Crystal record: AuInPCl (Pmn21)

The starting structure is that of SnS (Pnma), with S replaced by equal parts of P and Cl and Sn replaced by equal parts of Au and In in one ordered arrangement.

Structure relaxed by PBE+D3(BJ) in the program VASP.

Computing times, on virtual CPUs of a shared server
Method | k-points | One run
PBE+D3(BJ) (VASP) | 10×4×8 | 3.2 min on 2 CPUs
One run is the wall time to compute the 8-atom cell from scratch, at fixed geometry with those k-points, plus any analysis of its bands, orbitals and charges, which differs between methods.

A machine-learned potential finds that this structure, once disturbed, distorts and gains at least 22 meV per atom. The formation energy's elemental references include orthorhombic P.

The crystal is orthorhombic (Pmn21). Its primitive cell in fractional coordinates:
a, b, c = 4.087, 8.922, 4.877 Å; α, β, γ = 90°, 90°, 90°
P 0 0.3828 0.9911
P 0.5 0.6172 0.4911
Cl 0.5 0.0529 0.0134
Cl 0 0.9471 0.5134
In 0.5 0.3431 0.6727
In 0 0.6569 0.1727
Au 0 0.1973 0.3228
Au 0.5 0.8027 0.8228

Property | PBE+D3(BJ)
Formation energy (eV/atom) | −0.185
Volume per atom (Å³) | 22.23

It has no band gap in PBE+D3(BJ).